Relaxed structures: VSbO5

Shear strain was applied to VSbO5 between [001] and [010]. The strain is the decrease of the right angle between them, in hundredths of a radian. Indices refer to the conventional cell of the ordered crystal (Amm2). Only the atoms relaxed in the strained cells.

VSbO5 (Amm2), +2.25% shear strain between [001] and [010], relaxed in LDA (GPAW) (doubtful):
{"group": "Pm", "cell": {"a": 3.75, "b": 3.634, "c": 6.477, "beta": 105.52}, "sites": [["O", "1a", 0.1972, 0, 0.88], ["O", "1a", 0.4628, 0, 0.4883], ["O", "1a", 0.8207, 0, 0.1398], ["O", "1b", 0.3533, 0.5, 0.1975], ["O", "1b", 0.6588, 0.5, 0.7538], ["Sb", "1a", 0.6643, 0, 0.8151], ["V", "1a", 0.3428, 0, 0.2256]]}

VSbO5 (Amm2), +4.5% shear strain between [001] and [010], relaxed in LDA (GPAW) (doubtful):
{"group": "Pm", "cell": {"a": 3.751, "b": 3.634, "c": 6.437, "beta": 104.33}, "sites": [["O", "1a", 0.197, 0, 0.8795], ["O", "1a", 0.4983, 0, 0.4879], ["O", "1a", 0.803, 0, 0.1395], ["O", "1b", 0.3184, 0.5, 0.1981], ["O", "1b", 0.6532, 0.5, 0.7543], ["Sb", "1a", 0.669, 0, 0.8151], ["V", "1a", 0.3611, 0, 0.2256]]}

VSbO5 (Amm2), +6.75% shear strain between [001] and [010], relaxed in LDA (GPAW) (doubtful):
{"group": "Pm", "cell": {"a": 3.752, "b": 3.634, "c": 6.398, "beta": 103.13}, "sites": [["O", "1a", 0.2017, 0, 0.8801], ["O", "1a", 0.4911, 0, 0.4882], ["O", "1a", 0.7974, 0, 0.139], ["O", "1b", 0.3098, 0.5, 0.1993], ["O", "1b", 0.6709, 0.5, 0.7531], ["Sb", "1a", 0.6745, 0, 0.8143], ["V", "1a", 0.3546, 0, 0.2259]]}
